Relaxed structures: Pb2AlTaO6

In Pb2AlTaO6, every Pb atom was replaced by Ge, Sr or Ba. Each began in the structure of Pb2AlTaO6, and the atoms and the lattice relaxed within its symmetry.

Pb2AlTaO6 (Pmm2), relaxed in r2SCAN (VASP):
{"group": "Pmm2", "cell": {"a": 3.953, "b": 7.836, "c": 3.954}, "sites": [["Al", "1d", 0.5, 0.5, 0.4612], ["O", "1a", 0, 0, 0.4651], ["O", "1b", 0, 0.5, 0.4644], ["O", "1c", 0.5, 0, 0.9629], ["O", "1d", 0.5, 0.5, 0.9631], ["O", "2h", 0.5, 0.254, 0.464], ["Pb", "2g", 0, 0.2841, 0.9573], ["Ta", "1c", 0.5, 0, 0.4603]]}

Pb2AlTaO6 (Pmm2), relaxed in HSE06 (VASP):
{"group": "Pmm2", "cell": {"a": 3.945, "b": 7.831, "c": 3.946}, "sites": [["Al", "1d", 0.5, 0.5, 0.4601], ["O", "1a", 0, 0, 0.4677], ["O", "1b", 0, 0.5, 0.467], ["O", "1c", 0.5, 0, 0.964], ["O", "1d", 0.5, 0.5, 0.9641], ["O", "2h", 0.5, 0.2531, 0.4663], ["Pb", "2g", 0, 0.2847, 0.9525], ["Ta", "1c", 0.5, 0, 0.4591]]}

Ge2AlTaO6 (Pmm2), unstable to distortion according to a learned potential, relaxed in r2SCAN (VASP):
{"group": "Pmm2", "cell": {"a": 3.785, "b": 7.64, "c": 4.092}, "sites": [["Al", "1d", 0.5, 0.5, 0.4251], ["Ge", "2g", 0, 0.2976, 0.8395], ["O", "1a", 0, 0, 0.5261], ["O", "1b", 0, 0.5, 0.5302], ["O", "1c", 0.5, 0, 0.9915], ["O", "1d", 0.5, 0.5, 0.9887], ["O", "2h", 0.5, 0.2604, 0.522], ["Ta", "1c", 0.5, 0, 0.435]]}

Ge2AlTaO6 (Pmm2), unstable to distortion according to a learned potential, relaxed in HSE06 (VASP):
{"group": "Pmm2", "cell": {"a": 3.777, "b": 7.618, "c": 4.104}, "sites": [["Al", "1d", 0.5, 0.5, 0.4223], ["Ge", "2g", 0, 0.2977, 0.8381], ["O", "1a", 0, 0, 0.5279], ["O", "1b", 0, 0.5, 0.5301], ["O", "1c", 0.5, 0, 0.995], ["O", "1d", 0.5, 0.5, 0.9889], ["O", "2h", 0.5, 0.2599, 0.5221], ["Ta", "1c", 0.5, 0, 0.435]]}

Sr2AlTaO6 (P4/mmm), unstable to distortion according to a learned potential, relaxed in r2SCAN (VASP):
{"group": "P4/mmm", "cell": {"a": 3.932, "c": 7.813}, "sites": [["Al", "1b", 0, 0, 0.5], ["O", "2e", 0, 0.5, 0.5], ["O", "2f", 0, 0.5, 0], ["O", "2g", 0, 0, 0.2511], ["Sr", "2h", 0.5, 0.5, 0.2835], ["Ta", "1a", 0, 0, 0]]}

Ba2AlTaO6 (P4/mmm), relaxed in r2SCAN (VASP):
{"group": "P4/mmm", "cell": {"a": 4.007, "c": 8.016}, "sites": [["Al", "1b", 0, 0, 0.5], ["Ba", "2h", 0.5, 0.5, 0.2747], ["O", "2e", 0, 0.5, 0.5], ["O", "2f", 0, 0.5, 0], ["O", "2g", 0, 0, 0.2466], ["Ta", "1a", 0, 0, 0]]}

Ba2AlTaO6 (P4/mmm), relaxed in HSE06 (VASP):
{"group": "P4/mmm", "cell": {"a": 3.994, "c": 8.014}, "sites": [["Al", "1b", 0, 0, 0.5], ["Ba", "2h", 0.5, 0.5, 0.2755], ["O", "2e", 0, 0.5, 0.5], ["O", "2f", 0, 0.5, 0], ["O", "2g", 0, 0, 0.2454], ["Ta", "1a", 0, 0, 0]]}

Ba2AlTaO6 (Pmmm), held on the lattice of Pb2AlTaO6, relaxed in r2SCAN (VASP):
{"group": "Pmmm", "cell": {"a": 3.953, "b": 3.955, "c": 7.836}, "sites": [["Al", "1h", 0.5, 0.5, 0.5], ["Ba", "2q", 0, 0, 0.274], ["O", "1b", 0.5, 0, 0], ["O", "1d", 0.5, 0, 0.5], ["O", "1e", 0, 0.5, 0], ["O", "1g", 0, 0.5, 0.5], ["O", "2t", 0.5, 0.5, 0.2497], ["Ta", "1f", 0.5, 0.5, 0]]}

Ba2AlTaO6 (Pmmm), held on the lattice of Pb2AlTaO6, relaxed in HSE06 (VASP):
{"group": "Pmmm", "cell": {"a": 3.942, "b": 3.953, "c": 7.832}, "sites": [["Al", "1h", 0.5, 0.5, 0.5], ["Ba", "2q", 0, 0, 0.2748], ["O", "1b", 0.5, 0, 0], ["O", "1d", 0.5, 0, 0.5], ["O", "1e", 0, 0.5, 0], ["O", "1g", 0, 0.5, 0.5], ["O", "2t", 0.5, 0.5, 0.2487], ["Ta", "1f", 0.5, 0.5, 0]]}
